Relaxed structures: Cs3PtO4

In Cs3PtO4, one O atom in 16 was replaced by N, F or Se. All runs used one cell of 32 atoms, in which the atoms and the lattice relaxed.

Cs3PtO4 (I4/mmm), relaxed in HSE06 (doubtful: the cell's symmetry or starting geometry may have kept it from a lower structure):
{"group": "I4/mmm", "cell": {"a": 6.803, "c": 7.985}, "sites": [["Cs", "2a", 0, 0, 0], ["Cs", "4d", 0, 0.5, 0.25], ["O", "8h", 0.1939, 0.1939, 0.5], ["Pt", "2b", 0, 0, 0.5]]}

N substituting for O in Cs3PtO4 (I4/mmm), 1 in 16, relaxed in r2SCAN:
{"group": "Imm2", "cell": {"a": 9.659, "b": 15.592, "c": 9.657}, "sites": [["Cs", "2a", 0, 0, 0.989], ["Cs", "2b", 0, 0.5, 0.002], ["Cs", "4d", 0, 0.2479, 0.4988], ["Cs", "8e", 0.2407, 0.3741, 0.7513], ["Cs", "8e", 0.2457, 0.3746, 0.2477], ["N", "2a", 0, 0, 0.3135], ["O", "2a", 0, 0, 0.6851], ["O", "2b", 0, 0.5, 0.3052], ["O", "2b", 0, 0.5, 0.6962], ["O", "4c", 0.195, 0.5, 0.501], ["O", "4c", 0.2018, 0, 0.5075], ["O", "4d", 0, 0.2414, 0.1963], ["O", "4d", 0, 0.2482, 0.8048], ["O", "8e", 0.1947, 0.2459, 0.0005], ["Pt", "2a", 0, 0, 0.4921], ["Pt", "2b", 0, 0.5, 0.5005], ["Pt", "4d", 0, 0.2455, 0.0007]]}

N substituting for O in Cs3PtO4 (I4/mmm), 1 in 16, relaxed in PBEsol:
{"group": "Imm2", "cell": {"a": 9.546, "b": 15.342, "c": 9.55}, "sites": [["Cs", "2a", 0, 0, 0.9901], ["Cs", "2b", 0, 0.5, 0.0017], ["Cs", "4d", 0, 0.2482, 0.4989], ["Cs", "8e", 0.2417, 0.3745, 0.7513], ["Cs", "8e", 0.2461, 0.3746, 0.2479], ["N", "2a", 0, 0, 0.3105], ["O", "2a", 0, 0, 0.6883], ["O", "2b", 0, 0.5, 0.3029], ["O", "2b", 0, 0.5, 0.698], ["O", "4c", 0.1971, 0.5, 0.5007], ["O", "4c", 0.2031, 0, 0.5071], ["O", "4d", 0, 0.2416, 0.1981], ["O", "4d", 0, 0.2492, 0.8029], ["O", "8e", 0.1969, 0.2465, 0.0005], ["Pt", "2a", 0, 0, 0.4928], ["Pt", "2b", 0, 0.5, 0.5003], ["Pt", "4d", 0, 0.246, 0.0007]]}

N substituting for O in Cs3PtO4 (I4/mmm), 1 in 16, relaxed in HSE06:
{"group": "Imm2", "cell": {"a": 9.636, "b": 15.972, "c": 9.671}, "sites": [["Cs", "2a", 0, 0, 0.9871], ["Cs", "2b", 0, 0.5, 0.0024], ["Cs", "4d", 0, 0.2484, 0.4974], ["Cs", "8e", 0.237, 0.3735, 0.7552], ["Cs", "8e", 0.2443, 0.3752, 0.2431], ["N", "2a", 0, 0, 0.3179], ["O", "2a", 0, 0, 0.6829], ["O", "2b", 0, 0.5, 0.3057], ["O", "2b", 0, 0.5, 0.6967], ["O", "4c", 0.1912, 0.5, 0.5016], ["O", "4c", 0.2034, 0, 0.5097], ["O", "4d", 0, 0.2379, 0.1962], ["O", "4d", 0, 0.2464, 0.8044], ["O", "8e", 0.1909, 0.2427, 0.0002], ["Pt", "2a", 0, 0, 0.4928], ["Pt", "2b", 0, 0.5, 0.5008], ["Pt", "4d", 0, 0.2424, 0.0006]]}

F substituting for O in Cs3PtO4 (I4/mmm), 1 in 16, relaxed in r2SCAN:
{"group": "Imm2", "cell": {"a": 9.607, "b": 15.679, "c": 9.671}, "sites": [["Cs", "2a", 0, 0, 0.0046], ["Cs", "2b", 0, 0.5, 0.998], ["Cs", "4d", 0, 0.2414, 0.4997], ["Cs", "8e", 0.2454, 0.3734, 0.2552], ["Cs", "8e", 0.2454, 0.3733, 0.7443], ["F", "2a", 0, 0, 0.2998], ["O", "2a", 0, 0, 0.7116], ["O", "2b", 0, 0.5, 0.303], ["O", "2b", 0, 0.5, 0.6944], ["O", "4c", 0.1891, 0, 0.489], ["O", "4c", 0.1964, 0.5, 0.4988], ["O", "4d", 0, 0.2481, 0.1948], ["O", "4d", 0, 0.2506, 0.8041], ["O", "8e", 0.1964, 0.2507, 0.9994], ["Pt", "2a", 0, 0, 0.5225], ["Pt", "2b", 0, 0.5, 0.4988], ["Pt", "4d", 0, 0.25, 0.9994]]}

F substituting for O in Cs3PtO4 (I4/mmm), 1 in 16, relaxed in PBEsol:
{"group": "Imm2", "cell": {"a": 9.51, "b": 15.444, "c": 9.548}, "sites": [["Cs", "2a", 0, 0, 0.002], ["Cs", "2b", 0, 0.5, 0.9986], ["Cs", "4d", 0, 0.2417, 0.4993], ["Cs", "8e", 0.2447, 0.373, 0.7444], ["Cs", "8e", 0.2463, 0.3739, 0.2547], ["F", "2a", 0, 0, 0.2977], ["O", "2a", 0, 0, 0.712], ["O", "2b", 0, 0.5, 0.3014], ["O", "2b", 0, 0.5, 0.6971], ["O", "4c", 0.1926, 0, 0.493], ["O", "4c", 0.1982, 0.5, 0.4994], ["O", "4d", 0, 0.2475, 0.197], ["O", "4d", 0, 0.2506, 0.8018], ["O", "8e", 0.1982, 0.2504, 0.9993], ["Pt", "2a", 0, 0, 0.5187], ["Pt", "2b", 0, 0.5, 0.4993], ["Pt", "4d", 0, 0.2498, 0.9994]]}

F substituting for O in Cs3PtO4 (I4/mmm), 1 in 16, relaxed in HSE06:
{"group": "Imm2", "cell": {"a": 9.564, "b": 16.083, "c": 9.691}, "sites": [["Cs", "2a", 0, 0, 0.9959], ["Cs", "2b", 0, 0.5, 0.0024], ["Cs", "4d", 0, 0.239, 0.4996], ["Cs", "8e", 0.243, 0.3734, 0.7469], ["Cs", "8e", 0.2435, 0.3735, 0.253], ["F", "2a", 0, 0, 0.7011], ["O", "2a", 0, 0, 0.2893], ["O", "2b", 0, 0.5, 0.3063], ["O", "2b", 0, 0.5, 0.6976], ["O", "4c", 0.1887, 0, 0.5137], ["O", "4c", 0.1928, 0.5, 0.502], ["O", "4d", 0, 0.2469, 0.8044], ["O", "4d", 0, 0.2491, 0.1954], ["O", "8e", 0.1927, 0.2486, 0.9999], ["Pt", "2a", 0, 0, 0.4763], ["Pt", "2b", 0, 0.5, 0.5017], ["Pt", "4d", 0, 0.2483, 0]]}

Se substituting for O in Cs3PtO4 (I4/mmm), 1 in 16, relaxed in r2SCAN:
{"group": "Imm2", "cell": {"a": 9.544, "b": 15.957, "c": 10.216}, "sites": [["Cs", "2a", 0, 0, 0.0108], ["Cs", "2b", 0, 0.5, 0.9937], ["Cs", "4d", 0, 0.2142, 0.4745], ["Cs", "8e", 0.2244, 0.3639, 0.7158], ["Cs", "8e", 0.2424, 0.3744, 0.2655], ["O", "2a", 0, 0, 0.7532], ["O", "2b", 0, 0.5, 0.3093], ["O", "2b", 0, 0.5, 0.6812], ["O", "4c", 0.1905, 0, 0.5431], ["O", "4c", 0.1964, 0.5, 0.4963], ["O", "4d", 0, 0.2461, 0.8069], ["O", "4d", 0, 0.2506, 0.1757], ["O", "8e", 0.1974, 0.2533, 0.9903], ["Pt", "2a", 0, 0, 0.5695], ["Pt", "2b", 0, 0.5, 0.4947], ["Pt", "4d", 0, 0.2511, 0.9915], ["Se", "2a", 0, 0, 0.3248]]}

Se substituting for O in Cs3PtO4 (I4/mmm), 1 in 16, relaxed in HSE06:
{"group": "Imm2", "cell": {"a": 9.493, "b": 16.352, "c": 10.287}, "sites": [["Cs", "2a", 0, 0, 0.0112], ["Cs", "2b", 0, 0.5, 0.9895], ["Cs", "4d", 0, 0.2087, 0.4728], ["Cs", "8e", 0.2224, 0.3639, 0.714], ["Cs", "8e", 0.2401, 0.3762, 0.2666], ["O", "2a", 0, 0, 0.7532], ["O", "2b", 0, 0.5, 0.3109], ["O", "2b", 0, 0.5, 0.6813], ["O", "4c", 0.1898, 0, 0.5449], ["O", "4c", 0.1935, 0.5, 0.4967], ["O", "4d", 0, 0.2448, 0.8134], ["O", "4d", 0, 0.2457, 0.1698], ["O", "8e", 0.1994, 0.2488, 0.9898], ["Pt", "2a", 0, 0, 0.5715], ["Pt", "2b", 0, 0.5, 0.4955], ["Pt", "4d", 0, 0.2478, 0.9921], ["Se", "2a", 0, 0, 0.3263]]}
